Relaxed structures: GeSnO2Br2

In GeSnO2Br2, every Br atom was replaced by Cl or I. Each began in the structure of GeSnO2Br2, and the atoms and the lattice relaxed within its symmetry.

GeSnO2Br2 (P4mm), unstable to distortion according to a learned potential, relaxed in LDA (SIESTA):
{"group": "P4mm", "cell": {"a": 3.637, "c": 7.903}, "sites": [["Br", "1a", 0, 0, 0.3372], ["Br", "1b", 0.5, 0.5, 0.6533], ["Ge", "1b", 0.5, 0.5, 0.1457], ["O", "2c", 0, 0.5, 0.0033], ["Sn", "1a", 0, 0, 0.8571]]}

GeSnO2Cl2 (P4mm), unstable to distortion according to a learned potential, relaxed in rev-vdW-DF2 (VASP):
{"group": "P4mm", "cell": {"a": 3.628, "c": 7.646}, "sites": [["Cl", "1a", 0, 0, 0.3335], ["Cl", "1b", 0.5, 0.5, 0.66], ["Ge", "1b", 0.5, 0.5, 0.1527], ["O", "2c", 0, 0.5, 0.0008], ["Sn", "1a", 0, 0, 0.8522]]}

GeSnO2Cl2 (P4mm), unstable to distortion according to a learned potential, relaxed in LDA (SIESTA):
{"group": "P4mm", "cell": {"a": 3.594, "c": 7.328}, "sites": [["Cl", "1a", 0, 0, 0.34], ["Cl", "1b", 0.5, 0.5, 0.6526], ["Ge", "1b", 0.5, 0.5, 0.1573], ["O", "2c", 0, 0.5, 0.0032], ["Sn", "1a", 0, 0, 0.8437]]}

GeSnO2I2 (P4mm), unstable to distortion according to a learned potential, relaxed in rev-vdW-DF2 (VASP):
{"group": "P4mm", "cell": {"a": 3.729, "c": 9.629}, "sites": [["Ge", "1b", 0.5, 0.5, 0.105], ["I", "1a", 0, 0, 0.362], ["I", "1b", 0.5, 0.5, 0.677], ["O", "2c", 0, 0.5, 0.9914], ["Sn", "1a", 0, 0, 0.8732]]}

GeSnO2I2 (P4mm), unstable to distortion according to a learned potential, relaxed in LDA (SIESTA) (doubtful: it relaxed to a cell whose proportions differ from the given one's by over 8%):
{"group": "P4mm", "cell": {"a": 3.709, "c": 8.938}, "sites": [["Ge", "1b", 0.5, 0.5, 0.1201], ["I", "1a", 0, 0, 0.3516], ["I", "1b", 0.5, 0.5, 0.6626], ["O", "2c", 0, 0.5, 0.9976], ["Sn", "1a", 0, 0, 0.8704]]}

GeSnO2I2 (P4mm), held on the lattice of GeSnO2Br2, relaxed in r2SCAN+rVV10 (VASP):
{"group": "P4mm", "cell": {"a": 3.648, "c": 8.162}, "sites": [["Ge", "1b", 0.5, 0.5, 0.1357], ["I", "1a", 0, 0, 0.3427], ["I", "1b", 0.5, 0.5, 0.6504], ["O", "2c", 0, 0.5, 0.0028], ["Sn", "1a", 0, 0, 0.8655]]}

GeSnO2I2 (P4mm), held on the lattice of GeSnO2Br2, relaxed in rev-vdW-DF2 (VASP):
{"group": "P4mm", "cell": {"a": 3.678, "c": 8.205}, "sites": [["Ge", "1b", 0.5, 0.5, 0.1361], ["I", "1a", 0, 0, 0.3467], ["I", "1b", 0.5, 0.5, 0.6465], ["O", "2c", 0, 0.5, 0.0033], ["Sn", "1a", 0, 0, 0.8641]]}

GeSnO2I2 (P4mm), held on the lattice of GeSnO2Br2, relaxed in LDA (SIESTA):
{"group": "P4mm", "cell": {"a": 3.637, "c": 7.904}, "sites": [["Ge", "1b", 0.5, 0.5, 0.1405], ["I", "1a", 0, 0, 0.3467], ["I", "1b", 0.5, 0.5, 0.6418], ["O", "2c", 0, 0.5, 0.0057], ["Sn", "1a", 0, 0, 0.8595]]}
